Relaxed structures: GaP

Shear strain was applied to GaP between [1-100] and [11-20]. The strain is the decrease of the right angle between them, in hundredths of a radian. Only the atoms relaxed in the strained cells.

GaP (P63mc), relaxed in PBEsol+D3 (GPAW):
{"group": "P6_3mc", "cell": {"a": 3.845, "c": 6.348}, "sites": [["Ga", "2b", "1/3", "2/3", 0.0003], ["P", "2b", "1/3", "2/3", 0.3737]]}

GaP (P63mc), relaxed in SCAN (GPAW):
{"group": "P6_3mc", "cell": {"a": 3.858, "c": 6.362}, "sites": [["Ga", "2b", "1/3", "2/3", 0.0001], ["P", "2b", "1/3", "2/3", 0.3739]]}

GaP (P63mc), +1.12% shear strain between [1-100] and [11-20], relaxed in HSE06 (VASP):
{"group": "P2_1", "cell": {"a": 3.83, "b": 6.34, "c": 3.849, "beta": 119.52}, "sites": [["Ga", "2a", 0.3333, 0.0001, 0.6667], ["P", "2a", 0.3333, 0.6259, 0.6687]]}

GaP (P63mc), +1.12% shear strain between [1-100] and [11-20], relaxed in PBEsol (ABINIT):
{"group": "P2_1", "cell": {"a": 3.815, "b": 6.32, "c": 3.834, "beta": 119.52}, "sites": [["Ga", "2a", 0.3334, 0.9999, 0.6665], ["P", "2a", 0.3333, 0.6261, 0.6689]]}

GaP (P63mc), +1.12% shear strain between [1-100] and [11-20], relaxed in r2SCAN (VASP):
{"group": "P2_1", "cell": {"a": 3.822, "b": 6.336, "c": 3.84, "beta": 119.52}, "sites": [["Ga", "2a", 0.3335, 0.9999, 0.6664], ["P", "2a", 0.3332, 0.6261, 0.669]]}

GaP (P63mc), +1.12% shear strain between [1-100] and [11-20], relaxed in PBEsol+D3 (GPAW):
{"group": "P2_1", "cell": {"a": 3.826, "b": 6.348, "c": 3.845, "beta": 119.52}, "sites": [["Ga", "2a", 0.3334, 0.9997, 0.6664], ["P", "2a", 0.3333, 0.6263, 0.6692]]}

GaP (P63mc), +1.12% shear strain between [1-100] and [11-20], relaxed in SCAN (GPAW):
{"group": "P2_1", "cell": {"a": 3.839, "b": 6.363, "c": 3.858, "beta": 119.52}, "sites": [["Ga", "2a", 0.3333, 0.9999, 0.6667], ["P", "2a", 0.3333, 0.6261, 0.6687]]}

GaP (P63mc), +2.25% shear strain between [1-100] and [11-20], relaxed in HSE06 (VASP):
{"group": "P2_1", "cell": {"a": 3.811, "b": 6.34, "c": 3.849, "beta": 119.03}, "sites": [["Ga", "2a", 0.3334, 0.0001, 0.6665], ["P", "2a", 0.3331, 0.6259, 0.6709]]}

GaP (P63mc), +2.25% shear strain between [1-100] and [11-20], relaxed in PBEsol (ABINIT):
{"group": "P2_1", "cell": {"a": 3.797, "b": 6.32, "c": 3.834, "beta": 119.03}, "sites": [["Ga", "2a", 0.3334, 0.9999, 0.6664], ["P", "2a", 0.3331, 0.6261, 0.6711]]}

GaP (P63mc), +2.25% shear strain between [1-100] and [11-20], relaxed in r2SCAN (VASP):
{"group": "P2_1", "cell": {"a": 3.803, "b": 6.336, "c": 3.84, "beta": 119.03}, "sites": [["Ga", "2a", 0.3339, 0.9999, 0.6663], ["P", "2a", 0.3327, 0.6261, 0.671]]}

GaP (P63mc), +2.25% shear strain between [1-100] and [11-20], relaxed in PBEsol+D3 (GPAW):
{"group": "P2_1", "cell": {"a": 3.807, "b": 6.348, "c": 3.845, "beta": 119.03}, "sites": [["Ga", "2a", 0.3334, 0.9997, 0.6661], ["P", "2a", 0.3332, 0.6263, 0.6717]]}

GaP (P63mc), +2.25% shear strain between [1-100] and [11-20], relaxed in SCAN (GPAW):
{"group": "P2_1", "cell": {"a": 3.821, "b": 6.363, "c": 3.858, "beta": 119.03}, "sites": [["Ga", "2a", 0.3334, 0.9999, 0.6666], ["P", "2a", 0.3332, 0.6261, 0.6708]]}

GaP (P63mc), +3.38% shear strain between [1-100] and [11-20], relaxed in HSE06 (VASP):
{"group": "P2_1", "cell": {"a": 3.792, "b": 6.34, "c": 3.849, "beta": 118.54}, "sites": [["Ga", "2a", 0.3334, 0, 0.6663], ["P", "2a", 0.333, 0.626, 0.673]]}

GaP (P63mc), +3.38% shear strain between [1-100] and [11-20], relaxed in PBEsol (ABINIT):
{"group": "P2_1", "cell": {"a": 3.778, "b": 6.32, "c": 3.834, "beta": 118.54}, "sites": [["Ga", "2a", 0.3335, 0.9999, 0.6661], ["P", "2a", 0.3329, 0.6261, 0.6735]]}

GaP (P63mc), +3.38% shear strain between [1-100] and [11-20], relaxed in r2SCAN (VASP):
{"group": "P2_1", "cell": {"a": 3.784, "b": 6.336, "c": 3.841, "beta": 118.54}, "sites": [["Ga", "2a", 0.334, 0.9998, 0.6663], ["P", "2a", 0.3325, 0.6262, 0.6729]]}

GaP (P63mc), +3.38% shear strain between [1-100] and [11-20], relaxed in PBEsol+D3 (GPAW):
{"group": "P2_1", "cell": {"a": 3.789, "b": 6.348, "c": 3.845, "beta": 118.54}, "sites": [["Ga", "2a", 0.3336, 0.9997, 0.6659], ["P", "2a", 0.3328, 0.6263, 0.674]]}

GaP (P63mc), +3.38% shear strain between [1-100] and [11-20], relaxed in SCAN (GPAW):
{"group": "P2_1", "cell": {"a": 3.802, "b": 6.363, "c": 3.859, "beta": 118.54}, "sites": [["Ga", "2a", 0.3333, 0.9999, 0.6666], ["P", "2a", 0.3332, 0.6261, 0.6728]]}
